Relaxed structures: MgPtAgGa

In MgPtAgGa, one Mg atom in 8 was replaced by Li, Cd or In. All runs used one cell of 32 atoms, in which the atoms and the lattice relaxed.

MgPtAgGa (F-43m), relaxed in r2SCAN:
{"group": "F-43m", "cell": {"a": 6.326}, "sites": [["Ag", "4c", 0.25, 0.25, 0.25], ["Ga", "4b", 0, 0, 0.5], ["Mg", "4a", 0, 0, 0], ["Pt", "4d", 0.25, 0.25, 0.75]]}

MgPtAgGa (F-43m), relaxed in PBEsol:
{"group": "F-43m", "cell": {"a": 6.298}, "sites": [["Ag", "4c", 0.25, 0.25, 0.25], ["Ga", "4b", 0, 0, 0.5], ["Mg", "4a", 0, 0, 0], ["Pt", "4d", 0.25, 0.25, 0.75]]}

MgPtAgGa (F-43m), relaxed in HISS:
{"group": "F-43m", "cell": {"a": 6.327}, "sites": [["Ag", "4c", 0.25, 0.25, 0.25], ["Ga", "4b", 0, 0, 0.5], ["Mg", "4a", 0, 0, 0], ["Pt", "4d", 0.25, 0.25, 0.75]]}

MgPtAgGa (F-43m), relaxed in HSE06:
{"group": "F-43m", "cell": {"a": 6.344}, "sites": [["Ag", "4c", 0.25, 0.25, 0.25], ["Ga", "4b", 0, 0, 0.5], ["Mg", "4a", 0, 0, 0], ["Pt", "4d", 0.25, 0.25, 0.75]]}

Li substituting for Mg in MgPtAgGa (F-43m), 1 in 8, relaxed in r2SCAN:
{"group": "F-43m", "cell": {"a": 12.61}, "sites": [["Ag", "16e", 0.1197, 0.1197, 0.8803], ["Ag", "16e", 0.1252, 0.1252, 0.3748], ["Ga", "4c", 0.25, 0.25, 0.25], ["Ga", "4d", 0.25, 0.25, 0.75], ["Ga", "24f", 0, 0, 0.249], ["Li", "4a", 0, 0, 0], ["Mg", "4b", 0, 0, 0.5], ["Mg", "24g", 0.0022, 0.25, 0.75], ["Pt", "16e", 0.1251, 0.1251, 0.6251], ["Pt", "16e", 0.1261, 0.1261, 0.1261]]}

Li substituting for Mg in MgPtAgGa (F-43m), 1 in 8, relaxed in PBEsol:
{"group": "F-43m", "cell": {"a": 12.552}, "sites": [["Ag", "16e", 0.1198, 0.1198, 0.8802], ["Ag", "16e", 0.1253, 0.1253, 0.3747], ["Ga", "4c", 0.25, 0.25, 0.25], ["Ga", "4d", 0.25, 0.25, 0.75], ["Ga", "24f", 0, 0, 0.2488], ["Li", "4a", 0, 0, 0], ["Mg", "4b", 0, 0, 0.5], ["Mg", "24g", 0.0021, 0.25, 0.75], ["Pt", "16e", 0.1249, 0.1249, 0.6249], ["Pt", "16e", 0.1256, 0.1256, 0.1256]]}

Li substituting for Mg in MgPtAgGa (F-43m), 1 in 8, relaxed in HISS:
{"group": "F-43m", "cell": {"a": 12.613}, "sites": [["Ag", "16e", 0.1198, 0.1198, 0.8802], ["Ag", "16e", 0.1253, 0.1253, 0.3747], ["Ga", "4c", 0.25, 0.25, 0.25], ["Ga", "4d", 0.25, 0.25, 0.75], ["Ga", "24f", 0, 0, 0.2492], ["Li", "4a", 0, 0, 0], ["Mg", "4b", 0, 0, 0.5], ["Mg", "24g", 0.0021, 0.25, 0.75], ["Pt", "16e", 0.125, 0.125, 0.625], ["Pt", "16e", 0.1261, 0.1261, 0.1261]]}

Li substituting for Mg in MgPtAgGa (F-43m), 1 in 8, relaxed in HSE06:
{"group": "F-43m", "cell": {"a": 12.645}, "sites": [["Ag", "16e", 0.1197, 0.1197, 0.8803], ["Ag", "16e", 0.1253, 0.1253, 0.3747], ["Ga", "4c", 0.25, 0.25, 0.25], ["Ga", "4d", 0.25, 0.25, 0.75], ["Ga", "24f", 0, 0, 0.249], ["Li", "4a", 0, 0, 0], ["Mg", "4b", 0, 0, 0.5], ["Mg", "24g", 0.0022, 0.25, 0.75], ["Pt", "16e", 0.125, 0.125, 0.625], ["Pt", "16e", 0.1261, 0.1261, 0.1261]]}

Cd substituting for Mg in MgPtAgGa (F-43m), 1 in 8, relaxed in r2SCAN:
{"group": "F-43m", "cell": {"a": 12.683}, "sites": [["Ag", "16e", 0.1249, 0.1249, 0.3751], ["Ag", "16e", 0.1261, 0.1261, 0.8739], ["Cd", "4a", 0, 0, 0], ["Ga", "4c", 0.25, 0.25, 0.25], ["Ga", "4d", 0.25, 0.25, 0.75], ["Ga", "24f", 0, 0, 0.2521], ["Mg", "4b", 0, 0, 0.5], ["Mg", "24g", 0.0001, 0.25, 0.75], ["Pt", "16e", 0.1251, 0.1251, 0.6251], ["Pt", "16e", 0.1278, 0.1278, 0.1278]]}

Cd substituting for Mg in MgPtAgGa (F-43m), 1 in 8, relaxed in PBEsol:
{"group": "F-43m", "cell": {"a": 12.624}, "sites": [["Ag", "16e", 0.125, 0.125, 0.375], ["Ag", "16e", 0.1261, 0.1261, 0.8739], ["Cd", "4a", 0, 0, 0], ["Ga", "4c", 0.25, 0.25, 0.25], ["Ga", "4d", 0.25, 0.25, 0.75], ["Ga", "24f", 0, 0, 0.2518], ["Mg", "4b", 0, 0, 0.5], ["Mg", "24g", 0.0001, 0.25, 0.75], ["Pt", "16e", 0.1251, 0.1251, 0.6251], ["Pt", "16e", 0.1274, 0.1274, 0.1274]]}

Cd substituting for Mg in MgPtAgGa (F-43m), 1 in 8, relaxed in HISS:
{"group": "F-43m", "cell": {"a": 12.684}, "sites": [["Ag", "16e", 0.1248, 0.1248, 0.3752], ["Ag", "16e", 0.1264, 0.1264, 0.8736], ["Cd", "4a", 0, 0, 0], ["Ga", "4c", 0.25, 0.25, 0.25], ["Ga", "4d", 0.25, 0.25, 0.75], ["Ga", "24f", 0, 0, 0.2516], ["Mg", "4b", 0, 0, 0.5], ["Mg", "24g", 0.0001, 0.25, 0.25], ["Pt", "16e", 0.1251, 0.1251, 0.6251], ["Pt", "16e", 0.1277, 0.1277, 0.1277]]}

Cd substituting for Mg in MgPtAgGa (F-43m), 1 in 8, relaxed in HSE06:
{"group": "F-43m", "cell": {"a": 12.718}, "sites": [["Ag", "16e", 0.1249, 0.1249, 0.3751], ["Ag", "16e", 0.1264, 0.1264, 0.8736], ["Cd", "4a", 0, 0, 0], ["Ga", "4c", 0.25, 0.25, 0.25], ["Ga", "4d", 0.25, 0.25, 0.75], ["Ga", "24f", 0, 0, 0.2517], ["Mg", "4b", 0, 0, 0.5], ["Mg", "24g", 0.0001, 0.25, 0.25], ["Pt", "16e", 0.1251, 0.1251, 0.6251], ["Pt", "16e", 0.1278, 0.1278, 0.1278]]}

In substituting for Mg in MgPtAgGa (F-43m), 1 in 8, relaxed in r2SCAN:
{"group": "F-43m", "cell": {"a": 12.7}, "sites": [["Ag", "16e", 0.1257, 0.1257, 0.3743], ["Ag", "16e", 0.1272, 0.1272, 0.8728], ["Ga", "4c", 0.25, 0.25, 0.25], ["Ga", "4d", 0.25, 0.25, 0.75], ["Ga", "24f", 0, 0, 0.2544], ["In", "4a", 0, 0, 0], ["Mg", "4b", 0, 0, 0.5], ["Mg", "24g", 0.0006, 0.25, 0.25], ["Pt", "16e", 0.1251, 0.1251, 0.6251], ["Pt", "16e", 0.1254, 0.1254, 0.1254]]}

In substituting for Mg in MgPtAgGa (F-43m), 1 in 8, relaxed in PBEsol:
{"group": "F-43m", "cell": {"a": 12.644}, "sites": [["Ag", "16e", 0.1257, 0.1257, 0.3743], ["Ag", "16e", 0.1271, 0.1271, 0.8729], ["Ga", "4c", 0.25, 0.25, 0.25], ["Ga", "4d", 0.25, 0.25, 0.75], ["Ga", "24f", 0, 0, 0.2542], ["In", "4a", 0, 0, 0], ["Mg", "4b", 0, 0, 0.5], ["Mg", "24g", 0.0006, 0.25, 0.25], ["Pt", "16e", 0.1253, 0.1253, 0.6253], ["Pt", "16e", 0.1254, 0.1254, 0.1254]]}

In substituting for Mg in MgPtAgGa (F-43m), 1 in 8, relaxed in HISS:
{"group": "F-43m", "cell": {"a": 12.697}, "sites": [["Ag", "16e", 0.1255, 0.1255, 0.3745], ["Ag", "16e", 0.1272, 0.1272, 0.8728], ["Ga", "4c", 0.25, 0.25, 0.25], ["Ga", "4d", 0.25, 0.25, 0.75], ["Ga", "24f", 0, 0, 0.2538], ["In", "4a", 0, 0, 0], ["Mg", "4b", 0, 0, 0.5], ["Mg", "24g", 0.0008, 0.25, 0.25], ["Pt", "16e", 0.1251, 0.1251, 0.6251], ["Pt", "16e", 0.1251, 0.1251, 0.1251]]}

In substituting for Mg in MgPtAgGa (F-43m), 1 in 8, relaxed in HSE06:
{"group": "F-43m", "cell": {"a": 12.733}, "sites": [["Ag", "16e", 0.1256, 0.1256, 0.3744], ["Ag", "16e", 0.1273, 0.1273, 0.8727], ["Ga", "4c", 0.25, 0.25, 0.25], ["Ga", "4d", 0.25, 0.25, 0.75], ["Ga", "24f", 0, 0, 0.254], ["In", "4a", 0, 0, 0], ["Mg", "4b", 0, 0, 0.5], ["Mg", "24g", 0.0007, 0.25, 0.25], ["Pt", "16e", 0.1251, 0.1251, 0.6251], ["Pt", "16e", 0.1254, 0.1254, 0.1254]]}
